LuYSn6 (P4/mmm)

This crystal was derived from LuCeSn6 (P4/mmm; itself made from CeLaPd6 by substitution) by replacing Ce by Y.

How was it computed?
The geometry is from PBE (VASP, 500 eV cutoff) under symmetry constraints. Values from the machine-learned potential SevenNet-0 and r2SCAN (VASP) follow a separate relaxation.

Computing times, on virtual CPUs of a shared server
Method | k-points | One run
PBE (VASP) | 8×8×4 | 2.4 min on 4 CPUs
r2SCAN (VASP) | 8×8×4 | 2.5 min on 12 CPUs
SevenNet-0 | n/a | under 1 s on 1 CPU
One run is the wall time to compute the 8-atom cell from scratch, at fixed geometry with those k-points, plus any analysis of its bands, orbitals and charges, which differs between methods.

The density of states is a broadened average over interpolated bands, and can be 20% or more from the value at the Fermi level itself.

What does the calculation predict?
Formation energy (eV/atom): PBE gives −0.381, SevenNet-0 gives −0.397
Volume per atom (Å³): PBE gives 26.07, SevenNet-0 gives 26.14, r2SCAN gives 25.53
Density of states at E_F (states/eV per atom): PBE gives 0.51, r2SCAN gives 0.48

It has no band gap in PBE.

What is known of its stability?
At 0 K, SevenNet-0 finds almost no stiffness against one strain.

Where are the atoms?
The crystal is tetragonal (P4/mmm). Its primitive cell in POSCAR format:
LuYSn6
1.0
4.6955 0 0
0 4.6955 0
0 0 9.458
Sn Y Lu
6 1 1
Direct
0.5 0.5 0
0.5 0.5 0.5
0.5 0 0.2532
0.5 0 0.7468
0 0.5 0.2532
0 0.5 0.7468
0 0 0
0 0 0.5